Relaxed structures: SrCuBi

In SrCuBi, one Cu atom in 8 (7-fold site) was replaced by Ni or Ag. All runs used one cell of 24 atoms, in which the atoms and the lattice relaxed.

SrCuBi (R3m), relaxed in HSE06:
{"group": "R3m", "cell": {"a": 4.654, "c": 27.643}, "sites": [["Bi", "3a", 0, 0, 0.4137], ["Bi", "3a", 0, 0, 0.5849], ["Cu", "3a", 0, 0, 0.2491], ["Cu", "3a", 0, 0, 0.7292], ["Sr", "3a", 0, 0, 0.8368], ["Sr", "3a", 0, 0, 0.9999]]}

SrCuBi (R3m), relaxed in HSE12s:
{"group": "R3m", "cell": {"a": 4.669, "c": 27.575}, "sites": [["Bi", "3a", 0, 0, 0.4152], ["Bi", "3a", 0, 0, 0.5864], ["Cu", "3a", 0, 0, 0.2712], ["Cu", "3a", 0, 0, 0.7503], ["Sr", "3a", 0, 0, 0.0002], ["Sr", "3a", 0, 0, 0.1634]]}

Ni substituting for Cu (7-fold site) in SrCuBi (R3m), 1 in 8, relaxed in r2SCAN:
{"group": "R3m", "cell": {"a": 9.18, "c": 28.011}, "sites": [["Bi", "3a", 0, 0, 0.4182], ["Bi", "3a", 0, 0, 0.5868], ["Bi", "9b", 0.0001, 0.5001, 0.4147], ["Bi", "9b", 0.169, 0.338, 0.9189], ["Cu", "3a", 0, 0, 0.7516], ["Cu", "9b", 0.0004, 0.5002, 0.753], ["Cu", "9b", 0.1671, 0.3342, 0.6031], ["Ni", "3a", 0, 0, 0.2657], ["Sr", "3a", 0, 0, 0.0006], ["Sr", "3a", 0, 0, 0.1639], ["Sr", "9b", 0.0076, 0.5038, 0.0004], ["Sr", "9b", 0.168, 0.3361, 0.4964]]}

Ni substituting for Cu (7-fold site) in SrCuBi (R3m), 1 in 8, relaxed in PBEsol:
{"group": "R3m", "cell": {"a": 9.105, "c": 27.492}, "sites": [["Bi", "3a", 0, 0, 0.4182], ["Bi", "3a", 0, 0, 0.5864], ["Bi", "9b", 0.0003, 0.5002, 0.4133], ["Bi", "9b", 0.1689, 0.3378, 0.9183], ["Cu", "3a", 0, 0, 0.7512], ["Cu", "9b", 0.0005, 0.5002, 0.7529], ["Cu", "9b", 0.1669, 0.3338, 0.6051], ["Ni", "3a", 0, 0, 0.2668], ["Sr", "3a", 0, 0, 0.0003], ["Sr", "3a", 0, 0, 0.1635], ["Sr", "9b", 0.009, 0.5045, 0.0002], ["Sr", "9b", 0.1684, 0.3368, 0.4968]]}

Ni substituting for Cu (7-fold site) in SrCuBi (R3m), 1 in 8, relaxed in HSE06:
{"group": "R3m", "cell": {"a": 9.241, "c": 27.907}, "sites": [["Bi", "3a", 0, 0, 0.0872], ["Bi", "3a", 0, 0, 0.9187], ["Bi", "9b", 0.0002, 0.5001, 0.9146], ["Bi", "9b", 0.1695, 0.3391, 0.4192], ["Cu", "3a", 0, 0, 0.2497], ["Cu", "9b", 0.0005, 0.5002, 0.2518], ["Cu", "9b", 0.1671, 0.3342, 0.1039], ["Ni", "3a", 0, 0, 0.766], ["Sr", "3a", 0, 0, 0.5008], ["Sr", "3a", 0, 0, 0.6643], ["Sr", "9b", 0.0092, 0.5046, 0.5005], ["Sr", "9b", 0.1683, 0.3365, 0.9964]]}

Ag substituting for Cu (7-fold site) in SrCuBi (R3m), 1 in 8, relaxed in r2SCAN:
{"group": "R3m", "cell": {"a": 9.293, "c": 27.796}, "sites": [["Ag", "3a", 0, 0, 0.2254], ["Bi", "3a", 0, 0, 0.0866], ["Bi", "3a", 0, 0, 0.9146], ["Bi", "9b", 0.0004, 0.5002, 0.0848], ["Bi", "9b", 0.1723, 0.3446, 0.2483], ["Cu", "3a", 0, 0, 0.7477], ["Cu", "9b", 0.0004, 0.5002, 0.7478], ["Cu", "9b", 0.167, 0.334, 0.5635], ["Sr", "3a", 0, 0, 0.3365], ["Sr", "3a", 0, 0, 0.499], ["Sr", "9b", 0.006, 0.503, 0.4997], ["Sr", "9b", 0.1668, 0.3336, 0.6707]]}

Ag substituting for Cu (7-fold site) in SrCuBi (R3m), 1 in 8, relaxed in PBEsol:
{"group": "R3m", "cell": {"a": 9.218, "c": 27.206}, "sites": [["Ag", "3a", 0, 0, 0.778], ["Bi", "3a", 0, 0, 0.0845], ["Bi", "3a", 0, 0, 0.911], ["Bi", "9b", 0.0101, 0.5051, 0.0845], ["Bi", "9b", 0.1671, 0.3342, 0.2477], ["Cu", "3a", 0, 0, 0.2522], ["Cu", "9b", 0.0002, 0.5001, 0.7716], ["Cu", "9b", 0.167, 0.3339, 0.5851], ["Sr", "3a", 0, 0, 0.5009], ["Sr", "3a", 0, 0, 0.6643], ["Sr", "9b", 0.0011, 0.5005, 0.6625], ["Sr", "9b", 0.1709, 0.3418, 0.8337]]}

Ag substituting for Cu (7-fold site) in SrCuBi (R3m), 1 in 8, relaxed in HSE06:
{"group": "R3m", "cell": {"a": 9.369, "c": 27.604}, "sites": [["Ag", "3a", 0, 0, 0.2248], ["Bi", "3a", 0, 0, 0.0865], ["Bi", "3a", 0, 0, 0.9142], ["Bi", "9b", 0.0004, 0.5002, 0.0848], ["Bi", "9b", 0.1717, 0.3435, 0.2478], ["Cu", "3a", 0, 0, 0.7489], ["Cu", "9b", 0.0005, 0.5002, 0.7495], ["Cu", "9b", 0.1669, 0.3337, 0.5623], ["Sr", "3a", 0, 0, 0.3366], ["Sr", "3a", 0, 0, 0.4993], ["Sr", "9b", 0.0001, 0.5001, 0.3371], ["Sr", "9b", 0.0058, 0.5029, 0.4998]]}

Ag substituting for Cu (7-fold site) in SrCuBi (R3m), 1 in 8, relaxed in HSE12s:
{"group": "R3m", "cell": {"a": 9.398, "c": 27.535}, "sites": [["Ag", "3a", 0, 0, 0.2245], ["Bi", "3a", 0, 0, 0.0864], ["Bi", "3a", 0, 0, 0.9141], ["Bi", "9b", 0.0003, 0.5002, 0.0848], ["Bi", "9b", 0.1716, 0.3432, 0.2477], ["Cu", "3a", 0, 0, 0.7493], ["Cu", "9b", 0.0005, 0.5002, 0.7501], ["Cu", "9b", 0.1668, 0.3336, 0.5619], ["Sr", "3a", 0, 0, 0.3365], ["Sr", "3a", 0, 0, 0.4993], ["Sr", "9b", 0.0002, 0.5001, 0.3369], ["Sr", "9b", 0.0057, 0.5028, 0.4998]]}
